Relaxed structures: HfZr2N3

Films of HfZr2N3 with (100) faces were cut to different thicknesses. Each has the bulk's composition, and bare surfaces. The in-plane lattice was held at the bulk's, and all atoms relaxed.

HfZr2N3 (C2/m), relaxed in PBE (Quantum ESPRESSO):
{"group": "C2/m", "cell": {"a": 14.122, "b": 3.232, "c": 6.478, "beta": 103.18}, "sites": [["Hf", "4i", 0.1658, 0.5, 0.5841], ["N", "2b", 0, 0.5, 0], ["N", "2d", 0, 0.5, 0.5], ["N", "4i", 0.1665, 0, 0.8255], ["N", "4i", 0.1694, 0, 0.3416], ["Zr", "4i", 0.0002, 0, 0.2471], ["Zr", "4i", 0.166, 0.5, 0.0812]]}

The (100) surface of HfZr2N3 (C2/m), 6.9 Å film, relaxed in PBE (Quantum ESPRESSO):
12
Lattice="3.2321 0 0 0 6.4776 0 0 0 17.6622" pbc="T T F"
N 1.616 3.272 6.449
N 1.616 6.425 6.449
Zr 0 1.61 6.67
Hf 0 4.848 6.685
Zr 1.616 0.008 8.831
N 0 1.61 8.831
Zr 1.616 3.211 8.831
N 0 4.848 8.831
Zr 0 1.61 10.992
Hf 0 4.848 10.978
N 1.616 3.272 11.213
N 1.616 6.425 11.213

The (100) surface of HfZr2N3 (C2/m), 13.7 Å film, relaxed in PBE (Quantum ESPRESSO):
24
Lattice="3.2321 0 0 0 6.4776 0 0 0 24.536" pbc="T T F"
N 1.616 3.273 6.474
N 1.616 6.422 6.475
Zr 0 1.607 6.658
Hf 0 4.848 6.679
N 0 1.608 8.799
N 0 4.847 8.811
Zr 1.616 0.006 8.861
Zr 1.616 3.21 8.859
Zr 0 1.612 11.078
Hf 0 4.84 11.092
N 1.616 3.271 11.172
N 1.616 6.42 11.195
N 0 4.886 13.341
N 0 1.557 13.364
Hf 1.616 6.466 13.444
Zr 1.616 3.217 13.458
Zr 0 1.619 15.677
N 1.616 3.221 15.737
Zr 0 4.823 15.675
N 1.616 6.46 15.725
Zr 1.616 3.222 17.878
Hf 1.616 6.459 17.857
N 0 1.556 18.062
N 0 4.884 18.061

The (100) surface of HfZr2N3 (C2/m), 20.6 Å film, relaxed in PBE (Quantum ESPRESSO):
36
Lattice="3.2321 0 0 0 6.4776 0 0 0 31.4098" pbc="T T F"
N 1.616 3.272 6.485
N 1.616 6.422 6.489
Zr 0 1.607 6.663
Hf 0 4.848 6.683
N 0 1.609 8.804
N 0 4.846 8.814
Zr 1.616 0.005 8.87
Zr 1.616 3.21 8.868
Zr 0 1.611 11.088
Hf 0 4.84 11.099
N 1.616 3.274 11.165
N 1.616 6.418 11.193
N 0 1.555 13.389
N 0 4.885 13.361
Hf 1.616 6.466 13.443
Zr 1.616 3.213 13.451
Zr 0 1.619 15.706
N 1.616 3.219 15.705
Zr 0 4.82 15.704
N 1.616 6.458 15.705
N 0 1.554 18.049
Zr 1.616 3.225 17.959
N 0 4.883 18.021
Hf 1.616 6.45 17.967
N 1.616 0.02 20.216
N 1.616 3.165 20.245
Hf 0 1.598 20.311
Zr 0 4.827 20.322
Zr 1.616 3.228 22.542
Zr 1.616 6.433 22.54
N 0 1.592 22.596
N 0 4.83 22.606
Hf 0 1.59 24.726
Zr 0 4.831 24.747
N 1.616 0.016 24.921
N 1.616 3.166 24.924
